Relaxed structures: Zn5S2SeTe2

In Zn5S2SeTe2, one S atom in 6 (site 1 of 2) was replaced by Cl or I. All runs used one cell of 30 atoms, in which the atoms and the lattice relaxed.

Zn5S2SeTe2 (Cm), relaxed in r2SCAN:
{"group": "Cm", "cell": {"a": 13.468, "b": 4.063, "c": 9.917, "beta": 119.85}, "sites": [["S", "2a", 0.3002, 0.5, 0.4599], ["S", "2a", 0.3979, 0, 0.8435], ["Se", "2a", 0.0015, 0, 0.2424], ["Te", "2a", 0.0975, 0.5, 0.6427], ["Te", "2a", 0.2051, 0, 0.0633], ["Zn", "2a", 0.0873, 0.5, 0.8988], ["Zn", "2a", 0.2081, 0, 0.3301], ["Zn", "2a", 0.3128, 0.5, 0.7055], ["Zn", "2a", 0.4091, 0, 0.0877], ["Zn", "2a", 0.4805, 0.5, 0.4761]]}

Cl substituting for S (site 1 of 2) in Zn5S2SeTe2 (Cm), 1 in 6, relaxed in r2SCAN:
30
Lattice="-6.7596 6.2 0.0259 6.7596 6.2 -0.0259 4.9493 0 -8.6452" pbc="T T T"
Zn 3.268 2.076 -7.772
Zn 3.268 6.19 -7.772
Zn 3.304 10.333 -7.758
S 5.554 2.052 -7.306
S 5.554 6.214 -7.306
S 5.578 10.333 -7.293
Zn 6.108 4.133 -6.307
Zn -0.732 6.193 -6.108
Zn 6.028 8.273 -6.134
Te 1.872 2.052 -5.546
Te 1.872 6.214 -5.546
Te 1.875 10.333 -5.549
Zn 2.409 4.133 -4.119
Zn -4.153 6.196 -4.097
Zn 2.607 8.271 -4.123
Cl 4.961 4.133 -3.99
S -1.796 6.147 -3.979
S 4.964 8.32 -4.004
Zn -1.208 4.133 -2.843
Zn 5.617 6.436 -2.788
Zn -1.143 8.03 -2.762
Se 1.2 8.271 -2.091
Se 1.2 12.396 -2.091
Se 1.15 4.133 -2.04
Zn 1.673 2.048 -0.766
Zn 1.673 6.219 -0.766
Zn 1.661 10.333 -0.754
Te -2.462 4.133 -0.518
Te 4.311 6.193 -0.533
Te -2.448 8.274 -0.507

Cl substituting for S (site 1 of 2) in Zn5S2SeTe2 (Cm), 1 in 6, relaxed in PBEsol:
30
Lattice="-6.7115 6.1482 0.0246 6.7115 6.1482 -0.0246 4.9126 0 -8.588" pbc="T T T"
Zn 3.245 2.059 -7.723
Zn 3.245 6.139 -7.723
Zn 3.282 10.247 -7.709
S 5.514 2.035 -7.252
S 5.514 6.163 -7.252
S 5.54 10.247 -7.241
Zn 6.06 4.099 -6.251
Zn -0.727 6.141 -6.067
Zn 5.985 8.204 -6.092
Te 1.857 2.034 -5.513
Te 1.857 6.163 -5.513
Te 1.863 10.247 -5.514
Zn 2.406 4.099 -4.088
Zn -4.121 6.145 -4.069
Zn 2.59 8.201 -4.094
Cl 4.928 4.099 -3.958
S -1.783 6.095 -3.957
S 4.928 8.251 -3.982
Zn -1.197 4.099 -2.829
Zn 5.571 6.371 -2.777
Zn -1.141 7.975 -2.753
Se 1.191 8.203 -2.077
Se 1.191 12.291 -2.077
Se 1.142 4.099 -2.024
Zn 1.656 2.031 -0.757
Zn 1.656 6.167 -0.757
Zn 1.647 10.247 -0.747
Te -2.445 4.099 -0.522
Te 4.277 6.14 -0.531
Te -2.435 8.206 -0.506

I substituting for S (site 1 of 2) in Zn5S2SeTe2 (Cm), 1 in 6, relaxed in r2SCAN:
30
Lattice="-6.8008 6.2435 0.0189 6.8008 6.2435 -0.0189 4.9703 0 -8.6996" pbc="T T T"
Zn 3.269 2.096 -7.793
Zn 3.269 6.228 -7.793
Zn 3.34 10.406 -7.81
S 5.571 2.024 -7.394
S 5.571 6.301 -7.394
S 5.607 10.406 -7.342
Zn 6.258 4.162 -6.617
Zn -0.783 6.238 -6.177
Zn 6.018 8.33 -6.196
Te 1.829 2.04 -5.588
Te 1.829 6.284 -5.588
Te 1.919 10.406 -5.6
Zn 2.226 4.162 -4.186
Zn 2.627 8.331 -4.157
Zn -4.174 6.237 -4.138
I 5.014 4.162 -4.005
S -1.805 6.173 -3.989
S 4.996 8.395 -4.008
Zn -1.244 4.162 -2.827
Zn 5.706 6.617 -2.686
Zn -1.095 7.951 -2.667
Se -5.554 6.246 -2.076
Se 1.246 8.322 -2.095
Se 1.122 4.162 -2.038
Zn 1.699 2.06 -0.782
Zn 1.699 6.264 -0.782
Zn 1.677 10.406 -0.743
Te -2.488 4.162 -0.493
Te 4.338 6.247 -0.493
Te -2.463 8.321 -0.474

I substituting for S (site 1 of 2) in Zn5S2SeTe2 (Cm), 1 in 6, relaxed in PBEsol:
30
Lattice="-6.751 6.192 0.0168 6.751 6.192 -0.0168 4.9314 0 -8.6373" pbc="T T T"
Zn 3.316 10.32 -7.758
Zn 3.246 2.084 -7.743
Zn 3.246 6.172 -7.743
S 5.53 2.015 -7.335
S 5.53 6.241 -7.335
S 5.568 10.32 -7.283
Zn 6.19 4.128 -6.522
Zn -0.772 6.187 -6.13
Zn 5.979 8.261 -6.147
Te 1.817 2.023 -5.552
Te 1.817 6.233 -5.552
Te 1.898 10.32 -5.564
Zn 2.219 4.128 -4.148
Zn -4.144 6.185 -4.11
Zn 2.607 8.263 -4.127
I 4.974 4.128 -3.968
S -1.795 6.12 -3.973
S 4.956 8.328 -3.99
Zn -1.233 4.128 -2.819
Zn 5.659 6.555 -2.679
Zn -1.092 7.893 -2.662
Se -5.514 6.192 -2.063
Se 1.237 8.256 -2.08
Se 1.112 4.128 -2.015
Zn 1.685 2.043 -0.774
Zn 1.685 6.213 -0.774
Zn 1.66 10.32 -0.738
Te -2.472 4.128 -0.501
Te 4.306 6.195 -0.489
Te -2.445 8.253 -0.473
